Relaxed structures: In6Ga2As7Sb

In In6Ga2As7Sb, one In atom in 18 (site 2 of 6) was replaced by Mg or Ge. All runs used one cell of 48 atoms, in which the atoms and the lattice relaxed.

Mg substituting for In (site 2 of 6) in In6Ga2As7Sb (Cm), 1 in 18, relaxed in r2SCAN:
48
Lattice="-6.4003 -3.696 0.0012 -6.3996 3.6948 0.0028 2.1417 -1.2374 -28.1504" pbc="T T T"
As -6.393 -1.238 -27.792
As -2.126 -1.237 -27.794
As -4.259 2.458 -27.792
In -4.259 -2.47 -26.855
In -6.391 1.225 -26.854
In -2.125 1.226 -26.854
As -4.259 -2.469 -24.222
As -6.392 1.226 -24.222
As -2.126 1.226 -24.222
Ga -8.524 -0.006 -23.481
Ga -4.259 -0.006 -23.482
Ga 0.008 -0.006 -23.484
As -8.521 -0.003 -21.036
As -4.264 -0.002 -21.037
As 0.007 -0.01 -21.039
Ga -6.392 -1.253 -20.279
Ga -10.645 -1.23 -20.278
Ga -2.138 -1.23 -20.281
As -2.094 -1.255 -17.853
As -6.396 -1.193 -17.851
As -4.299 2.44 -17.851
In -4.262 -2.468 -17.024
In -2.128 1.228 -17.024
Mg -6.395 1.228 -16.947
As -4.265 -2.465 -14.354
As -6.398 1.23 -14.355
As -2.131 1.23 -14.354
In -8.513 0.007 -13.446
In -4.281 0.008 -13.448
In 0.003 -0.022 -13.448
As -6.398 -3.69 -10.786
As -8.537 -0.005 -10.784
As -4.259 -0.005 -10.786
In -6.397 -1.229 -9.891
In -2.126 -1.236 -9.892
In -4.268 2.459 -9.891
As -6.398 -1.232 -7.228
As -2.13 -1.234 -7.23
As -4.266 2.461 -7.228
In -4.264 -2.466 -6.329
In -6.397 1.229 -6.321
In -2.13 1.23 -6.329
Sb -4.266 -2.465 -3.488
Sb -6.399 1.23 -3.482
Sb -2.132 1.231 -3.488
In -6.397 -3.697 -2.249
In -8.531 -0.004 -2.247
In -4.263 -0.003 -2.248

Mg substituting for In (site 2 of 6) in In6Ga2As7Sb (Cm), 1 in 18, relaxed in PBEsol:
48
Lattice="-6.3825 -3.6874 0.0105 -6.3804 3.6836 0.0199 2.1933 -1.2635 -28.0631" pbc="T T T"
As -10.576 -1.263 -27.675
As -6.323 -1.263 -27.685
As -2.068 -1.261 -27.695
In -4.191 -2.492 -26.757
In -2.063 1.194 -26.757
In -6.317 1.192 -26.75
As -4.197 -2.49 -24.13
As -6.322 1.195 -24.124
As -2.068 1.196 -24.131
Ga -8.446 -0.035 -23.4
Ga -4.193 -0.034 -23.408
Ga 0.061 -0.034 -23.42
As -8.447 -0.029 -20.953
As -4.205 -0.027 -20.961
As 0.055 -0.037 -20.973
Ga -10.562 -1.254 -20.204
Ga -6.323 -1.28 -20.215
Ga -2.082 -1.253 -20.227
As -2.061 -1.267 -17.791
As -6.347 -1.207 -17.782
As -4.256 2.416 -17.782
In -8.468 -2.48 -16.953
In -4.216 -2.482 -16.963
Mg -6.341 1.205 -16.868
As -8.487 -2.47 -14.292
As -4.234 -2.471 -14.302
As -6.361 1.216 -14.28
In -8.469 -0.008 -13.377
In -4.241 -0.008 -13.392
In 0.026 -0.03 -13.398
As -6.365 -3.688 -10.737
As -8.498 -0.016 -10.727
As -4.23 -0.015 -10.741
In -2.101 -1.244 -9.853
In -6.36 -1.235 -9.842
In -4.238 2.44 -9.843
As -6.364 -1.237 -7.19
As -2.109 -1.239 -7.201
As -4.238 2.445 -7.191
In -4.234 -2.47 -6.301
In -6.36 1.215 -6.283
In -2.106 1.217 -6.301
Sb -4.246 -2.462 -3.473
Sb -6.373 1.223 -3.457
Sb -2.118 1.223 -3.473
In -6.364 -3.694 -2.229
In -8.492 -0.013 -2.219
In -4.235 -0.011 -2.229

Ge substituting for In (site 2 of 6) in In6Ga2As7Sb (Cm), 1 in 18, relaxed in r2SCAN:
48
Lattice="-6.4233 -3.706 -0.0009 -6.4255 3.7099 -0.0015 2.1366 -1.2341 -27.959" pbc="T T T"
As -6.428 -1.23 -27.609
As -2.144 -1.234 -27.608
As -4.29 2.474 -27.609
In -4.287 -2.468 -26.704
In -6.43 1.241 -26.691
In -2.147 1.239 -26.704
As -4.288 -2.468 -24.058
As -2.147 1.239 -24.058
As -6.431 1.241 -24.041
Ga -6.429 -3.695 -23.357
Ga -8.579 0.002 -23.358
Ga -4.282 0 -23.357
As -6.429 -3.689 -20.875
As -8.584 -0.002 -20.876
As -4.276 -0.003 -20.876
Ga -6.43 -1.197 -20.201
Ga -2.119 -1.249 -20.2
Ga -4.319 2.46 -20.201
As -2.063 -1.281 -17.705
As -6.428 -1.135 -17.706
As -4.372 2.427 -17.706
Ge -6.43 1.241 -16.888
In -4.288 -2.468 -16.838
In -2.147 1.24 -16.838
As -6.425 1.238 -14.377
As -4.284 -2.47 -14.22
As -2.144 1.237 -14.22
In -8.556 0.011 -13.358
In -4.297 0.009 -13.356
In -0.002 -0.013 -13.357
As -8.553 0.01 -10.724
As -4.296 0.008 -10.722
As 0 -0.015 -10.723
In -10.7 -1.228 -9.81
In -6.425 -1.242 -9.809
In -2.149 -1.231 -9.808
As -10.703 -1.231 -7.175
As -6.424 -1.239 -7.174
As -2.145 -1.234 -7.172
In -4.283 -2.471 -6.252
In -6.425 1.237 -6.266
In -2.142 1.237 -6.252
Sb -6.421 1.237 -3.45
Sb -8.563 -2.469 -3.442
Sb -4.281 -2.472 -3.441
In -8.563 0.006 -2.27
In -4.284 0.002 -2.269
In -0.001 -0.003 -2.268

Ge substituting for In (site 2 of 6) in In6Ga2As7Sb (Cm), 1 in 18, relaxed in PBEsol:
48
Lattice="-6.3977 -3.6776 0 -6.412 3.7023 0 2.1374 -1.2341 -27.8879" pbc="T T T"
As -6.397 -1.218 -27.531
As -2.126 -1.229 -27.53
As -4.271 2.464 -27.531
In -4.265 -2.452 -26.624
In -6.407 1.243 -26.607
In -2.137 1.234 -26.624
As -4.264 -2.453 -23.989
As -6.408 1.243 -23.967
As -2.136 1.234 -23.989
Ga -6.399 -3.668 -23.297
Ga -8.549 0.013 -23.297
Ga -4.265 0.005 -23.298
As -6.399 -3.662 -20.82
As -8.554 0.01 -20.82
As -4.258 0.002 -20.82
Ga -6.406 -1.182 -20.153
Ga -2.108 -1.24 -20.152
Ga -4.307 2.453 -20.153
As -2.051 -1.273 -17.664
As -6.402 -1.122 -17.664
As -4.357 2.42 -17.664
In -4.27 -2.449 -16.792
Ge -6.41 1.244 -16.84
In -2.143 1.236 -16.793
As -6.402 1.239 -14.335
As -4.262 -2.453 -14.181
As -2.135 1.232 -14.181
In -8.526 0.025 -13.326
In -4.283 0.015 -13.322
In -0.001 -0.016 -13.326
As -8.522 0.022 -10.698
As -4.28 0.014 -10.695
As 0.004 -0.018 -10.698
In -10.664 -1.205 -9.79
In -6.403 -1.228 -9.79
In -2.14 -1.222 -9.789
As -10.665 -1.209 -7.159
As -6.399 -1.225 -7.159
As -2.135 -1.225 -7.157
In -6.407 1.242 -6.262
In -4.266 -2.452 -6.246
In -2.138 1.235 -6.246
Sb -6.401 1.239 -3.45
Sb -4.261 -2.454 -3.44
Sb -8.531 -2.445 -3.44
In -8.546 0.025 -2.249
In -4.281 0.015 -2.248
In -0.01 0.001 -2.249
